Relaxed structures: Sr2AgGa3

In Sr2AgGa3, one Ga atom in 18 (site 1 of 2) was replaced by Al, Si or Zn. All runs used one cell of 36 atoms, in which the atoms and the lattice relaxed.

Sr2AgGa3 (Fmmm), relaxed in r2SCAN:
{"group": "Fmmm", "cell": {"a": 8.659, "b": 9.08, "c": 15.678}, "sites": [["Ag", "8i", 0, 0, 0.1677], ["Ga", "8i", 0, 0, 0.3387], ["Ga", "16m", 0, 0.2397, 0.4181], ["Sr", "8f", 0.25, 0.25, 0.25], ["Sr", "8g", 0.2362, 0, 0]]}

Sr2AgGa3 (Fmmm), relaxed in PBEsol:
{"group": "Fmmm", "cell": {"a": 8.356, "b": 9.045, "c": 15.655}, "sites": [["Ag", "8i", 0, 0, 0.1678], ["Ga", "8i", 0, 0, 0.3373], ["Ga", "16m", 0, 0.2429, 0.4173], ["Sr", "8f", 0.25, 0.25, 0.25], ["Sr", "8g", 0.2383, 0, 0]]}

Sr2AgGa3 (Fmmm), relaxed in HISS:
{"group": "Fmmm", "cell": {"a": 8.552, "b": 9.182, "c": 15.832}, "sites": [["Ag", "8i", 0, 0, 0.332], ["Ga", "8i", 0, 0, 0.1602], ["Ga", "16m", 0, 0.2394, 0.0823], ["Sr", "8f", 0.25, 0.25, 0.25], ["Sr", "8g", 0.2357, 0, 0.5]]}

Sr2AgGa3 (Fmmm), relaxed in HSE06:
{"group": "Fmmm", "cell": {"a": 8.538, "b": 9.207, "c": 15.895}, "sites": [["Ag", "8i", 0, 0, 0.3321], ["Ga", "8i", 0, 0, 0.1611], ["Ga", "16m", 0, 0.2405, 0.0825], ["Sr", "8f", 0.25, 0.25, 0.25], ["Sr", "8g", 0.2369, 0, 0.5]]}

Al substituting for Ga (site 1 of 2) in Sr2AgGa3 (Fmmm), 1 in 18, relaxed in r2SCAN:
{"group": "Fmm2", "cell": {"a": 9.075, "b": 26.104, "c": 15.662}, "sites": [["Ag", "4a", 0, 0, 0.1657], ["Ag", "4a", 0, 0, 0.5019], ["Ag", "8c", 0, 0.1661, 0.6655], ["Ag", "8c", 0, 0.1675, 0.0009], ["Al", "4a", 0, 0, 0.6709], ["Ga", "4a", 0, 0, 0.9945], ["Ga", "8c", 0, 0.1666, 0.4946], ["Ga", "8c", 0, 0.167, 0.1722], ["Ga", "8d", 0.24, 0, 0.9151], ["Ga", "8d", 0.2408, 0, 0.7524], ["Ga", "16e", 0.2393, 0.1673, 0.415], ["Ga", "16e", 0.2394, 0.1666, 0.2515], ["Sr", "8b", 0.25, 0.25, 0.0837], ["Sr", "8c", 0, 0.0789, 0.3336], ["Sr", "8c", 0, 0.0884, 0.8343], ["Sr", "8c", 0, 0.2453, 0.8328], ["Sr", "16e", 0.247, 0.084, 0.0826]]}

Al substituting for Ga (site 1 of 2) in Sr2AgGa3 (Fmmm), 1 in 18, relaxed in PBEsol:
{"group": "Fmm2", "cell": {"a": 9.059, "b": 25.066, "c": 15.669}, "sites": [["Ag", "4a", 0, 0, 0.4982], ["Ag", "4a", 0, 0, 0.8342], ["Ag", "8c", 0, 0.1656, 0.3345], ["Ag", "8c", 0, 0.1678, 0.999], ["Al", "4a", 0, 0, 0.3305], ["Ga", "4a", 0, 0, 0.004], ["Ga", "8c", 0, 0.1668, 0.8293], ["Ga", "8c", 0, 0.1669, 0.5038], ["Ga", "8d", 0.2433, 0, 0.0839], ["Ga", "8d", 0.2442, 0, 0.2487], ["Ga", "16e", 0.2428, 0.1677, 0.5841], ["Ga", "16e", 0.2431, 0.1662, 0.7495], ["Sr", "8b", 0.25, 0.25, 0.4159], ["Sr", "8c", 0, 0.0797, 0.6661], ["Sr", "8c", 0, 0.0876, 0.1653], ["Sr", "8c", 0, 0.2461, 0.1677], ["Sr", "16e", 0.2468, 0.0839, 0.9176]]}

Al substituting for Ga (site 1 of 2) in Sr2AgGa3 (Fmmm), 1 in 18, relaxed in HSE06:
{"group": "Fmm2", "cell": {"a": 9.215, "b": 25.639, "c": 15.906}, "sites": [["Ag", "4a", 0, 0, 0.4978], ["Ag", "4a", 0, 0, 0.8344], ["Ag", "8c", 0, 0.166, 0.3347], ["Ag", "8c", 0, 0.1675, 0.9989], ["Al", "4a", 0, 0, 0.3288], ["Ga", "4a", 0, 0, 0.0056], ["Ga", "8c", 0, 0.1667, 0.5056], ["Ga", "8c", 0, 0.1669, 0.8277], ["Ga", "8d", 0.241, 0, 0.0843], ["Ga", "8d", 0.2415, 0, 0.2485], ["Ga", "16e", 0.2405, 0.1673, 0.5843], ["Ga", "16e", 0.2406, 0.1665, 0.7492], ["Sr", "8b", 0.25, 0.25, 0.4162], ["Sr", "8c", 0, 0.0791, 0.6664], ["Sr", "8c", 0, 0.0879, 0.1658], ["Sr", "8c", 0, 0.2457, 0.1673], ["Sr", "16e", 0.2474, 0.0838, 0.9173]]}

Si substituting for Ga (site 1 of 2) in Sr2AgGa3 (Fmmm), 1 in 18, relaxed in r2SCAN:
{"group": "Fmm2", "cell": {"a": 9.044, "b": 26.103, "c": 15.599}, "sites": [["Ag", "4a", 0, 0, 0.1658], ["Ag", "4a", 0, 0, 0.5041], ["Ag", "8c", 0, 0.1662, 0.0008], ["Ag", "8c", 0, 0.1675, 0.6655], ["Ga", "4a", 0, 0, 0.9951], ["Ga", "8c", 0, 0.166, 0.1718], ["Ga", "8c", 0, 0.1669, 0.4943], ["Ga", "8d", 0.2374, 0, 0.7511], ["Ga", "8d", 0.2408, 0, 0.9159], ["Ga", "16e", 0.2391, 0.1667, 0.2516], ["Ga", "16e", 0.2395, 0.1661, 0.4148], ["Si", "4a", 0, 0, 0.6726], ["Sr", "8b", 0.25, 0.25, 0.0831], ["Sr", "8c", 0, 0.0782, 0.3332], ["Sr", "8c", 0, 0.0879, 0.8317], ["Sr", "8c", 0, 0.2454, 0.8333], ["Sr", "16e", 0.2478, 0.0833, 0.5839]]}

Si substituting for Ga (site 1 of 2) in Sr2AgGa3 (Fmmm), 1 in 18, relaxed in PBEsol:
{"group": "Fmm2", "cell": {"a": 9.026, "b": 25.06, "c": 15.611}, "sites": [["Ag", "4a", 0, 0, 0.1655], ["Ag", "4a", 0, 0, 0.504], ["Ag", "8c", 0, 0.1658, 0.001], ["Ag", "8c", 0, 0.1683, 0.6655], ["Ga", "4a", 0, 0, 0.9964], ["Ga", "8c", 0, 0.1665, 0.4958], ["Ga", "8c", 0, 0.1666, 0.1704], ["Ga", "8d", 0.2406, 0, 0.7499], ["Ga", "8d", 0.2434, 0, 0.9164], ["Ga", "16e", 0.2423, 0.1675, 0.2507], ["Ga", "16e", 0.2428, 0.1658, 0.4159], ["Si", "4a", 0, 0, 0.6712], ["Sr", "8b", 0.25, 0.25, 0.0825], ["Sr", "8c", 0, 0.0793, 0.3328], ["Sr", "8c", 0, 0.0873, 0.8311], ["Sr", "8c", 0, 0.2459, 0.8343], ["Sr", "16e", 0.2475, 0.0835, 0.5843]]}

Si substituting for Ga (site 1 of 2) in Sr2AgGa3 (Fmmm), 1 in 18, relaxed in HSE06:
{"group": "Fmm2", "cell": {"a": 9.179, "b": 25.601, "c": 15.846}, "sites": [["Ag", "4a", 0, 0, 0.1655], ["Ag", "4a", 0, 0, 0.5039], ["Ag", "8c", 0, 0.1661, 0.0011], ["Ag", "8c", 0, 0.168, 0.6653], ["Ga", "4a", 0, 0, 0.9952], ["Ga", "8c", 0, 0.1661, 0.1718], ["Ga", "8c", 0, 0.167, 0.4942], ["Ga", "8d", 0.2384, 0, 0.7503], ["Ga", "8d", 0.2413, 0, 0.9163], ["Ga", "16e", 0.2401, 0.1669, 0.2509], ["Ga", "16e", 0.2405, 0.1663, 0.4156], ["Si", "4a", 0, 0, 0.6729], ["Sr", "8b", 0.25, 0.25, 0.0829], ["Sr", "8c", 0, 0.079, 0.3332], ["Sr", "8c", 0, 0.0878, 0.8314], ["Sr", "8c", 0, 0.2454, 0.8336], ["Sr", "16e", 0.247, 0.0835, 0.5841]]}

Zn substituting for Ga (site 1 of 2) in Sr2AgGa3 (Fmmm), 1 in 18, relaxed in r2SCAN:
{"group": "Fmm2", "cell": {"a": 9.058, "b": 26.124, "c": 15.627}, "sites": [["Ag", "4a", 0, 0, 0.1651], ["Ag", "4a", 0, 0, 0.4995], ["Ag", "8c", 0, 0.1661, 0.6658], ["Ag", "8c", 0, 0.1671, 0.001], ["Ga", "4a", 0, 0, 0.9958], ["Ga", "8c", 0, 0.1658, 0.4952], ["Ga", "8c", 0, 0.1673, 0.1721], ["Ga", "8d", 0.2365, 0, 0.9137], ["Ga", "8d", 0.2431, 0, 0.7515], ["Ga", "16e", 0.2396, 0.1671, 0.4153], ["Ga", "16e", 0.2401, 0.1661, 0.2514], ["Sr", "8b", 0.25, 0.25, 0.0836], ["Sr", "8c", 0, 0.0796, 0.3336], ["Sr", "8c", 0, 0.0885, 0.8339], ["Sr", "8c", 0, 0.2457, 0.8333], ["Sr", "16e", 0.2478, 0.0836, 0.0829], ["Zn", "4a", 0, 0, 0.6733]]}

Zn substituting for Ga (site 1 of 2) in Sr2AgGa3 (Fmmm), 1 in 18, relaxed in PBEsol:
{"group": "Fmm2", "cell": {"a": 9.045, "b": 25.058, "c": 15.645}, "sites": [["Ag", "4a", 0, 0, 0.1653], ["Ag", "4a", 0, 0, 0.4998], ["Ag", "8c", 0, 0.1662, 0.6656], ["Ag", "8c", 0, 0.167, 0.001], ["Ga", "4a", 0, 0, 0.9967], ["Ga", "8c", 0, 0.1664, 0.4966], ["Ga", "8c", 0, 0.1666, 0.1705], ["Ga", "8d", 0.2406, 0, 0.9151], ["Ga", "8d", 0.246, 0, 0.751], ["Ga", "16e", 0.2433, 0.1672, 0.4161], ["Ga", "16e", 0.2435, 0.1653, 0.2505], ["Sr", "8b", 0.25, 0.25, 0.0839], ["Sr", "8c", 0, 0.0802, 0.3341], ["Sr", "8c", 0, 0.0874, 0.8338], ["Sr", "8c", 0, 0.2466, 0.8328], ["Sr", "16e", 0.2487, 0.0834, 0.0828], ["Zn", "4a", 0, 0, 0.6717]]}

Zn substituting for Ga (site 1 of 2) in Sr2AgGa3 (Fmmm), 1 in 18, relaxed in HISS:
{"group": "Fmm2", "cell": {"a": 9.182, "b": 25.692, "c": 15.829}, "sites": [["Ag", "4a", 0, 0, 0.1646], ["Ag", "4a", 0, 0, 0.4979], ["Ag", "8c", 0, 0.1659, 0.6654], ["Ag", "8c", 0, 0.1675, 0.0012], ["Ga", "4a", 0, 0, 0.996], ["Ga", "8c", 0, 0.166, 0.4945], ["Ga", "8c", 0, 0.1671, 0.1725], ["Ga", "8d", 0.2334, 0, 0.9132], ["Ga", "8d", 0.2473, 0, 0.752], ["Ga", "16e", 0.24, 0.1657, 0.2509], ["Ga", "16e", 0.2401, 0.1672, 0.4159], ["Sr", "8b", 0.25, 0.25, 0.0839], ["Sr", "8c", 0, 0.08, 0.3337], ["Sr", "8c", 0, 0.0889, 0.8342], ["Sr", "8c", 0, 0.2459, 0.8329], ["Sr", "16e", 0.2462, 0.0838, 0.0827], ["Zn", "4a", 0, 0, 0.6763]]}

Zn substituting for Ga (site 1 of 2) in Sr2AgGa3 (Fmmm), 1 in 18, relaxed in HSE06:
{"group": "Fmm2", "cell": {"a": 9.208, "b": 25.642, "c": 15.888}, "sites": [["Ag", "4a", 0, 0, 0.1648], ["Ag", "4a", 0, 0, 0.4984], ["Ag", "8c", 0, 0.1659, 0.6655], ["Ag", "8c", 0, 0.1674, 0.0011], ["Ga", "4a", 0, 0, 0.9963], ["Ga", "8c", 0, 0.166, 0.4953], ["Ga", "8c", 0, 0.1669, 0.1718], ["Ga", "8d", 0.2356, 0, 0.9139], ["Ga", "8d", 0.2475, 0, 0.7517], ["Ga", "16e", 0.2412, 0.1654, 0.2507], ["Ga", "16e", 0.2412, 0.1672, 0.416], ["Sr", "8b", 0.25, 0.25, 0.0839], ["Sr", "8c", 0, 0.0802, 0.3339], ["Sr", "8c", 0, 0.0883, 0.8342], ["Sr", "8c", 0, 0.2463, 0.8328], ["Sr", "16e", 0.2466, 0.0837, 0.0826], ["Zn", "4a", 0, 0, 0.6746]]}
